Relaxed structures: Ge2SnF8

Sheets with different numbers of (001) layers were taken from layered Ge2SnF8, stacked as in the bulk. Indices refer to the conventional cell of the ordered crystal (C2/m). Each sheet stands free in vacuum, and its atoms and in-plane lattice relaxed.

Ge2SnF8 (C2/m), relaxed in r2SCAN+rVV10+SOC:
{"group": "C2/m", "cell": {"a": 9.179, "b": 7.176, "c": 5.093, "beta": 104.3}, "sites": [["F", "4i", 0.1137, 0.5, 0.9096], ["F", "4i", 0.1292, 0, 0.738], ["F", "8j", 0.1273, 0.194, 0.218], ["Ge", "4i", 0.1436, 0.5, 0.2796], ["Sn", "2a", 0, 0, 0]]}

A sheet of Ge2SnF8 (C2/m), 1 layer, relaxed in r2SCAN+rVV10:
11
Lattice="5.7712 0.0924 0 -1.4539 5.5858 0 0 0 15.6766" pbc="T T F"
Ge 1.432 3.391 6.46
F -0.261 4.679 6.529
F 0.142 1.65 6.767
F 2.765 5.1 6.767
F 3.062 2.152 7.389
Sn 0 0 7.838
F 1.255 3.526 8.287
F 1.552 0.578 8.91
F 4.175 4.028 8.91
F 4.578 1 9.148
Ge 2.885 2.287 9.217

A sheet of Ge2SnF8 (C2/m), 1 layer, relaxed in rVV10:
11
Lattice="5.9527 0.0433 0 -1.5499 5.7476 0 0 0 15.6766" pbc="T T F"
Ge 1.434 3.479 6.488
F -0.313 4.807 6.543
F 0.156 1.666 6.717
F 2.839 5.195 6.717
F 3.11 2.205 7.297
Sn 0 0 7.838
F 1.293 3.586 8.38
F 1.564 0.596 8.959
F 4.247 4.125 8.959
F 4.716 0.984 9.134
Ge 2.969 2.312 9.188

A sheet of Ge2SnF8 (C2/m), 1 layer, relaxed in r2SCAN+rVV10+SOC:
11
Lattice="5.7723 0.0914 0 -1.4552 5.5866 0 0 0 15.6766" pbc="T T F"
Ge 1.431 3.392 6.461
F -0.262 4.679 6.529
F 0.142 1.65 6.767
F 2.765 5.1 6.767
F 3.062 2.152 7.389
Sn 0 0 7.838
F 1.255 3.526 8.288
F 1.552 0.578 8.91
F 4.175 4.028 8.91
F 4.579 0.999 9.148
Ge 2.886 2.286 9.216

A sheet of Ge2SnF8 (C2/m), 2 layers, relaxed in r2SCAN+rVV10:
22
Lattice="5.7955 0.0878 0 -1.4649 5.608 0 0 0 20.4611" pbc="T T F"
Ge 1.392 3.436 6.383
F -0.326 4.742 6.431
F 0.098 1.692 6.689
F 2.726 5.149 6.689
F 3.004 2.21 7.298
Sn 5.752 0.121 7.743
F 1.183 3.595 8.194
F 1.501 0.602 8.839
F 4.152 4.088 8.839
F 4.537 1.045 9.034
Ge 2.877 2.307 9.144
Ge 0.339 4.236 11.317
F -1.321 5.498 11.427
F 3.18 0.333 11.623
F 4.86 2.542 11.623
F 2.033 2.948 12.267
Sn 4.725 0.902 12.718
F 0.212 4.333 13.163
F 0.49 1.394 13.772
F 3.119 4.851 13.772
F 3.542 1.801 14.03
Ge 1.824 3.107 14.078

A sheet of Ge2SnF8 (C2/m), 2 layers, relaxed in rVV10:
22
Lattice="6.0095 0.0238 0 -1.5838 5.7971 0 0 0 20.4611" pbc="T T F"
Ge 1.462 3.481 6.504
F -0.326 4.841 6.518
F 0.181 1.664 6.687
F 2.871 5.202 6.687
F 3.106 2.232 7.271
Sn -1.568 5.785 7.785
F 1.285 3.616 8.391
F 1.571 0.57 8.938
F 4.296 4.155 8.938
F 4.755 0.977 9.033
Ge 3.045 2.278 9.198
Ge 0.215 4.429 11.264
F -1.495 5.73 11.428
F 3.273 0.34 11.523
F 4.974 2.576 11.523
F 1.975 3.091 12.071
Sn 4.828 0.922 12.676
F 0.155 4.475 13.191
F 0.389 1.505 13.774
F 3.079 5.043 13.774
F 3.586 1.866 13.943
Ge 1.798 3.226 13.957

A sheet of Ge2SnF8 (C2/m), 2 layers, relaxed in r2SCAN+rVV10+SOC:
22
Lattice="5.7979 0.0863 0 -1.4669 5.6099 0 0 0 20.4611" pbc="T T F"
Ge 1.383 3.443 6.385
F -0.333 4.748 6.43
F 0.091 1.696 6.691
F 2.721 5.155 6.691
F 3.001 2.213 7.301
Sn 5.75 0.123 7.744
F 1.176 3.6 8.194
F 1.497 0.604 8.839
F 4.149 4.093 8.839
F 4.535 1.047 9.036
Ge 2.877 2.307 9.145
Ge 0.339 4.237 11.316
F -1.319 5.497 11.425
F 3.186 0.33 11.622
F 4.865 2.538 11.622
F 2.04 2.944 12.267
Sn 4.731 0.897 12.717
F 0.215 4.331 13.16
F 0.494 1.389 13.77
F 3.125 4.848 13.77
F 3.549 1.796 14.031
Ge 1.833 3.101 14.076

A sheet of Ge2SnF8 (C2/m), 3 layers, relaxed in r2SCAN+rVV10:
33
Lattice="5.8018 0.087 0 -1.4674 5.6138 0 0 0 25.2457" pbc="T T F"
Ge 1.385 3.445 6.275
F -0.33 4.749 6.329
F 0.095 1.695 6.579
F 2.727 5.156 6.579
F 3.002 2.216 7.188
Sn 5.752 0.125 7.637
F 1.182 3.6 8.088
F 1.496 0.608 8.73
F 4.148 4.097 8.73
F 4.535 1.05 8.925
Ge 2.871 2.315 9.033
Ge 0.301 4.269 11.236
F -1.381 5.548 11.325
F 3.135 0.368 11.542
F 4.818 2.582 11.542
F 1.968 3.002 12.179
Sn 4.686 0.935 12.623
F 0.135 4.395 13.067
F 0.435 1.415 13.704
F 3.087 4.903 13.704
F 3.484 1.849 13.921
Ge 1.802 3.128 14.01
Ge -0.768 5.082 16.213
F 4.837 0.82 16.321
F 2.075 1.175 16.516
F 3.757 3.387 16.516
F 0.921 3.798 17.158
Sn 3.62 1.746 17.609
F -0.899 5.182 18.057
F 3.475 0.089 18.667
F 5.178 2.328 18.667
F 2.433 2.649 18.917
Ge 0.718 3.952 18.971

A sheet of Ge2SnF8 (C2/m), 3 layers, relaxed in rVV10:
33
Lattice="6.0259 0.0162 0 -1.5955 5.8109 0 0 0 25.2457" pbc="T T F"
Ge 1.463 3.485 6.494
F -0.324 4.844 6.513
F 0.193 1.656 6.674
F 2.886 5.199 6.674
F 3.115 2.229 7.251
Sn -1.571 5.792 7.774
F 1.296 3.612 8.382
F 1.581 0.567 8.923
F 4.306 4.152 8.923
F 4.774 0.968 9.013
Ge 3.059 2.272 9.174
Ge 0.245 4.411 11.27
F -1.5 5.739 11.389
F 3.292 0.319 11.494
F 5.003 2.57 11.494
F 1.956 3.111 12.051
Sn 4.856 0.906 12.623
F 0.135 4.495 13.195
F 0.394 1.476 13.752
F 3.114 5.053 13.752
F 3.591 1.867 13.856
Ge 1.846 3.195 13.976
Ge -0.968 5.334 16.072
F 4.938 0.843 16.232
F 2.105 1.228 16.323
F 3.81 3.47 16.323
F 0.794 3.994 16.863
Sn 3.661 1.814 17.472
F -1.024 5.377 17.995
F 3.494 0.139 18.572
F 5.231 2.423 18.572
F 2.414 2.762 18.733
Ge 0.628 4.121 18.751

A sheet of Ge2SnF8 (C2/m), 3 layers, relaxed in r2SCAN+rVV10+SOC:
33
Lattice="5.8091 0.0824 0 -1.4738 5.6197 0 0 0 25.2457" pbc="T T F"
Ge 1.323 3.493 6.313
F -0.393 4.798 6.363
F 0.037 1.739 6.616
F 2.67 5.202 6.616
F 2.946 2.259 7.223
Sn 5.704 0.163 7.671
F 1.121 3.647 8.122
F 1.44 0.65 8.764
F 4.094 4.141 8.764
F 4.485 1.089 8.957
Ge 2.825 2.351 9.066
Ge 0.287 4.281 11.238
F -1.391 5.556 11.324
F 3.138 0.368 11.545
F 4.82 2.58 11.545
F 1.971 3.001 12.181
Sn 4.691 0.932 12.623
F 0.129 4.401 13.065
F 0.436 1.414 13.701
F 3.089 4.904 13.701
F 3.49 1.845 13.922
Ge 1.813 3.121 14.008
Ge -0.726 5.051 16.18
F 4.898 0.775 16.289
F 2.134 1.132 16.482
F 3.815 3.343 16.482
F 0.978 3.755 17.123
Sn 3.679 1.702 17.575
F -0.846 5.143 18.023
F -0.57 2.2 18.629
F 2.063 5.663 18.629
F 2.493 2.604 18.883
Ge 0.777 3.909 18.933
